Trigonal LaTlS2 from first principles

This crystal was modelled from ScTlSe2 (R-3m) by replacing Sc by La, then replacing Se by S.

How was it computed?
The geometry is from r2SCAN (VASP, 450 eV cutoff) under symmetry constraints. Single-point runs followed with the hybrid HSE06@PBE (GPAW). Values from PBEsol (VASP) follow a separate relaxation.

Computing times, on virtual CPUs of a shared Intel Xeon server
Method | k-points | One run
r2SCAN (VASP) | 7×7×7 | not given
r2SCAN (GPAW) | 7×7×7 | 10 min on 6 CPUs
PBEsol (VASP) | 7×7×7 | not given
mBJ (VASP) | 7×7×7 | not given
HSE06@PBE (GPAW) | 4×4×4 | 4.3 min on 2 CPUs
One run is the wall time to compute the 4-atom cell from scratch, at fixed geometry with those k-points, plus any analysis of its bands, orbitals and charges, which differs between methods.

Spin-orbit coupling is left out of the properties listed below, though the crystal holds Tl. The formation energy's elemental references include the S8 molecule.

Where are the atoms?
data_LaTlS2
_symmetry_space_group_name_H-M 'R-3m'
_symmetry_Int_Tables_number 166
_cell_length_a 4.275
_cell_length_b 4.275
_cell_length_c 22.255
_cell_angle_alpha 90
_cell_angle_beta 90
_cell_angle_gamma 120
loop_
_atom_site_label
_atom_site_fract_x
_atom_site_fract_y
_atom_site_fract_z
La1 0 0 0
S1 0 0 0.2646
Tl1 0 0 0.5

What does the calculation predict?
Property | Method and value
Band gap (eV) | r2SCAN gives 2.36, HSE06@PBE gives 2.75, PBEsol gives 1.84
Formation energy (eV/atom) | r2SCAN gives −1.761, PBEsol gives −1.502
Volume per atom (Å³) | r2SCAN gives 29.36, PBEsol gives 28.01
Mean static permittivity | PBEsol gives 22.5
Bulk modulus (GPa) | r2SCAN gives 44, PBEsol gives 46

In r2SCAN the gap is indirect; the valence edge is mainly S p and Tl s.

What is known of its stability?
At 0 K, PBEsol finds no imaginary vibration at the zone centre.